Relaxed structures: Ga2AlNP2

Biaxial strain was applied to Ga2AlNP2 in the (0001) plane. Positive strain is tensile. Indices refer to the conventional cell of the ordered crystal (P3m1). The atoms and the rest of the lattice relaxed, so that the only stress is the imposed one.

Ga2AlNP2 (P3m1), relaxed in r2SCAN (VASP):
{"group": "P3m1", "cell": {"a": 3.652, "c": 8.903}, "sites": [["Al", "1b", "1/3", "2/3", 0.6996], ["Ga", "1a", 0, 0, 0.9734], ["Ga", "1c", "2/3", "1/3", 0.3346], ["N", "1b", "1/3", "2/3", 0.9105], ["P", "1a", 0, 0, 0.2357], ["P", "1c", "2/3", "1/3", 0.5963]]}

Ga2AlNP2 (P3m1), relaxed in TM (VASP):
{"group": "P3m1", "cell": {"a": 3.646, "c": 8.889}, "sites": [["Al", "1b", "1/3", "2/3", 0.7], ["Ga", "1a", 0, 0, 0.9735], ["Ga", "1c", "2/3", "1/3", 0.3339], ["N", "1b", "1/3", "2/3", 0.9117], ["P", "1a", 0, 0, 0.235], ["P", "1c", "2/3", "1/3", 0.596]]}

Ga2AlNP2 (P3m1), relaxed in PBEsol+D3 (SIESTA):
{"group": "P3m1", "cell": {"a": 3.642, "c": 8.914}, "sites": [["Al", "1b", "1/3", "2/3", 0.6998], ["Ga", "1a", 0, 0, 0.9725], ["Ga", "1c", "2/3", "1/3", 0.3348], ["N", "1b", "1/3", "2/3", 0.9123], ["P", "1a", 0, 0, 0.2347], ["P", "1c", "2/3", "1/3", 0.5959]]}

Ga2AlNP2 (P3m1), +1% biaxial strain in the (0001) plane, relaxed in r2SCAN (VASP):
{"group": "P3m1", "cell": {"a": 3.689, "c": 8.862}, "sites": [["Al", "1b", "1/3", "2/3", 0.6989], ["Ga", "1a", 0, 0, 0.9729], ["Ga", "1c", "2/3", "1/3", 0.3338], ["N", "1b", "1/3", "2/3", 0.9106], ["P", "1a", 0, 0, 0.2366], ["P", "1c", "2/3", "1/3", 0.5972]]}

Ga2AlNP2 (P3m1), +1% biaxial strain in the (0001) plane, relaxed in PBEsol (VASP):
{"group": "P3m1", "cell": {"a": 3.68, "c": 8.86}, "sites": [["Al", "1b", "1/3", "2/3", 0.6993], ["Ga", "1a", 0, 0, 0.9726], ["Ga", "1c", "2/3", "1/3", 0.3335], ["N", "1b", "1/3", "2/3", 0.9119], ["P", "1a", 0, 0, 0.2363], ["P", "1c", "2/3", "1/3", 0.5964]]}

Ga2AlNP2 (P3m1), +1% biaxial strain in the (0001) plane, relaxed in PBEsol+D3 (SIESTA):
{"group": "P3m1", "cell": {"a": 3.679, "c": 8.871}, "sites": [["Al", "1b", "1/3", "2/3", 0.699], ["Ga", "1a", 0, 0, 0.9721], ["Ga", "1c", "2/3", "1/3", 0.3339], ["N", "1b", "1/3", "2/3", 0.9124], ["P", "1a", 0, 0, 0.2357], ["P", "1c", "2/3", "1/3", 0.5968]]}

Ga2AlNP2 (P3m1), +2% biaxial strain in the (0001) plane, relaxed in r2SCAN (VASP):
{"group": "P3m1", "cell": {"a": 3.725, "c": 8.824}, "sites": [["Al", "1b", "1/3", "2/3", 0.6982], ["Ga", "1a", 0, 0, 0.9726], ["Ga", "1c", "2/3", "1/3", 0.333], ["N", "1b", "1/3", "2/3", 0.9107], ["P", "1a", 0, 0, 0.2375], ["P", "1c", "2/3", "1/3", 0.598]]}

Ga2AlNP2 (P3m1), +2% biaxial strain in the (0001) plane, relaxed in PBEsol (VASP):
{"group": "P3m1", "cell": {"a": 3.717, "c": 8.818}, "sites": [["Al", "1b", "1/3", "2/3", 0.6986], ["Ga", "1a", 0, 0, 0.9722], ["Ga", "1c", "2/3", "1/3", 0.3327], ["N", "1b", "1/3", "2/3", 0.912], ["P", "1a", 0, 0, 0.2373], ["P", "1c", "2/3", "1/3", 0.5972]]}

Ga2AlNP2 (P3m1), +2% biaxial strain in the (0001) plane, relaxed in PBEsol+D3 (SIESTA):
{"group": "P3m1", "cell": {"a": 3.715, "c": 8.828}, "sites": [["Al", "1b", "1/3", "2/3", 0.6982], ["Ga", "1a", 0, 0, 0.9717], ["Ga", "1c", "2/3", "1/3", 0.333], ["N", "1b", "1/3", "2/3", 0.9126], ["P", "1a", 0, 0, 0.2367], ["P", "1c", "2/3", "1/3", 0.5977]]}

Ga2AlNP2 (P3m1), +3% biaxial strain in the (0001) plane, relaxed in r2SCAN (VASP):
{"group": "P3m1", "cell": {"a": 3.762, "c": 8.787}, "sites": [["Al", "1b", "1/3", "2/3", 0.6975], ["Ga", "1a", 0, 0, 0.9723], ["Ga", "1c", "2/3", "1/3", 0.3323], ["N", "1b", "1/3", "2/3", 0.9108], ["P", "1a", 0, 0, 0.2384], ["P", "1c", "2/3", "1/3", 0.5988]]}

Ga2AlNP2 (P3m1), +3% biaxial strain in the (0001) plane, relaxed in PBEsol (VASP):
{"group": "P3m1", "cell": {"a": 3.753, "c": 8.778}, "sites": [["Al", "1b", "1/3", "2/3", 0.6978], ["Ga", "1a", 0, 0, 0.9718], ["Ga", "1c", "2/3", "1/3", 0.332], ["N", "1b", "1/3", "2/3", 0.9121], ["P", "1a", 0, 0, 0.2382], ["P", "1c", "2/3", "1/3", 0.5981]]}

Ga2AlNP2 (P3m1), +3% biaxial strain in the (0001) plane, relaxed in PBEsol+D3 (SIESTA):
{"group": "P3m1", "cell": {"a": 3.752, "c": 8.787}, "sites": [["Al", "1b", "1/3", "2/3", 0.6974], ["Ga", "1a", 0, 0, 0.9713], ["Ga", "1c", "2/3", "1/3", 0.3322], ["N", "1b", "1/3", "2/3", 0.9128], ["P", "1a", 0, 0, 0.2377], ["P", "1c", "2/3", "1/3", 0.5986]]}

Ga2AlNP2 (P3m1), +3% biaxial strain in the (0001) plane, other dimensions held, relaxed in r2SCAN (VASP):
{"group": "P3m1", "cell": {"a": 3.762, "c": 8.903}, "sites": [["Al", "1b", "1/3", "2/3", 0.698], ["Ga", "1a", 0, 0, 0.9731], ["Ga", "1c", "2/3", "1/3", 0.3331], ["N", "1b", "1/3", "2/3", 0.9096], ["P", "1a", 0, 0, 0.238], ["P", "1c", "2/3", "1/3", 0.5983]]}

Ga2AlNP2 (P3m1), +3% biaxial strain in the (0001) plane, other dimensions held, relaxed in PBEsol (VASP):
{"group": "P3m1", "cell": {"a": 3.753, "c": 8.902}, "sites": [["Al", "1b", "1/3", "2/3", 0.6984], ["Ga", "1a", 0, 0, 0.9726], ["Ga", "1c", "2/3", "1/3", 0.3329], ["N", "1b", "1/3", "2/3", 0.9108], ["P", "1a", 0, 0, 0.2378], ["P", "1c", "2/3", "1/3", 0.5976]]}

Ga2AlNP2 (P3m1), +3% biaxial strain in the (0001) plane, other dimensions held, relaxed in TM (VASP):
{"group": "P3m1", "cell": {"a": 3.756, "c": 8.89}, "sites": [["Al", "1b", "1/3", "2/3", 0.6971], ["Ga", "1a", 0, 0, 0.9735], ["Ga", "1c", "2/3", "1/3", 0.3345], ["N", "1b", "1/3", "2/3", 0.9095], ["P", "1a", 0, 0, 0.2376], ["P", "1c", "2/3", "1/3", 0.5978]]}

Ga2AlNP2 (P3m1), +3% biaxial strain in the (0001) plane, other dimensions held, relaxed in PBEsol+D3 (SIESTA):
{"group": "P3m1", "cell": {"a": 3.752, "c": 8.914}, "sites": [["Al", "1b", "1/3", "2/3", 0.6979], ["Ga", "1a", 0, 0, 0.9721], ["Ga", "1c", "2/3", "1/3", 0.3333], ["N", "1b", "1/3", "2/3", 0.9114], ["P", "1a", 0, 0, 0.2372], ["P", "1c", "2/3", "1/3", 0.598]]}
